Relaxed structures: CaYAgS3

In CaYAgS3, every Ag atom was replaced by Li or Cu. Each began in the structure of CaYAgS3, and the atoms and the lattice relaxed within its symmetry.

CaYAgS3 (C2/m), relaxed in SG4 (VASP):
{"group": "C2/m", "cell": {"a": 17.001, "b": 3.828, "c": 8.017, "beta": 103.65}, "sites": [["Ag", "4i", 0.0307, 0, 0.7153], ["Ca", "4i", 0.1297, 0.5, 0.0727], ["S", "2a", 0, 0, 0], ["S", "2d", 0, 0.5, 0.5], ["S", "4i", 0.1708, 0, 0.3531], ["S", "4i", 0.1839, 0, 0.8383], ["Y", "4i", 0.1653, 0.5, 0.5918]]}

CaYLiS3 (C2/m), relaxed in PBEsol (our DFT code):
{"group": "C2/m", "cell": {"a": 16.561, "b": 3.826, "c": 8.006, "beta": 104.43}, "sites": [["Ca", "4i", 0.1309, 0.5, 0.0652], ["Li", "4i", 0.0007, 0, 0.6998], ["S", "2a", 0, 0, 0], ["S", "2d", 0, 0.5, 0.5], ["S", "4i", 0.1655, 0, 0.3513], ["S", "4i", 0.1768, 0, 0.831], ["Y", "4i", 0.1666, 0.5, 0.5941]]}

CaYCuS3 (C2/m), relaxed in PBEsol (our DFT code):
{"group": "C2/m", "cell": {"a": 17.364, "b": 3.793, "c": 7.562, "beta": 103.53}, "sites": [["Ca", "4i", 0.1206, 0.5, 0.0665], ["Cu", "4i", 0.0355, 0, 0.7079], ["S", "2a", 0, 0, 0], ["S", "2d", 0, 0.5, 0.5], ["S", "4i", 0.1701, 0, 0.8365], ["S", "4i", 0.1754, 0, 0.3419], ["Y", "4i", 0.1624, 0.5, 0.5859]]}

CaYCuS3 (C2/m), relaxed in r2SCAN (our DFT code):
{"group": "C2/m", "cell": {"a": 17.592, "b": 3.831, "c": 7.683, "beta": 103.51}, "sites": [["Ca", "4i", 0.1207, 0.5, 0.0653], ["Cu", "4i", 0.0345, 0, 0.7094], ["S", "2a", 0, 0, 0], ["S", "2d", 0, 0.5, 0.5], ["S", "4i", 0.1689, 0, 0.8324], ["S", "4i", 0.1759, 0, 0.3421], ["Y", "4i", 0.1621, 0.5, 0.5845]]}

CaYCuS3 (C2/m), relaxed in SG4 (VASP):
{"group": "C2/m", "cell": {"a": 17.271, "b": 3.794, "c": 7.565, "beta": 103.56}, "sites": [["Ca", "4i", 0.1213, 0.5, 0.0666], ["Cu", "4i", 0.0351, 0, 0.7078], ["S", "2a", 0, 0, 0], ["S", "2d", 0, 0.5, 0.5], ["S", "4i", 0.1711, 0, 0.8368], ["S", "4i", 0.1748, 0, 0.3427], ["Y", "4i", 0.1626, 0.5, 0.5863]]}

CaYCuS3 (C2/m), relaxed in r2SCAN+D3(BJ)-ATM (our DFT code):
{"group": "C2/m", "cell": {"a": 17.452, "b": 3.817, "c": 7.652, "beta": 103.64}, "sites": [["Ca", "4i", 0.1214, 0.5, 0.066], ["Cu", "4i", 0.0344, 0, 0.7101], ["S", "2a", 0, 0, 0], ["S", "2d", 0, 0.5, 0.5], ["S", "4i", 0.1701, 0, 0.8346], ["S", "4i", 0.1751, 0, 0.3424], ["Y", "4i", 0.1624, 0.5, 0.5856]]}
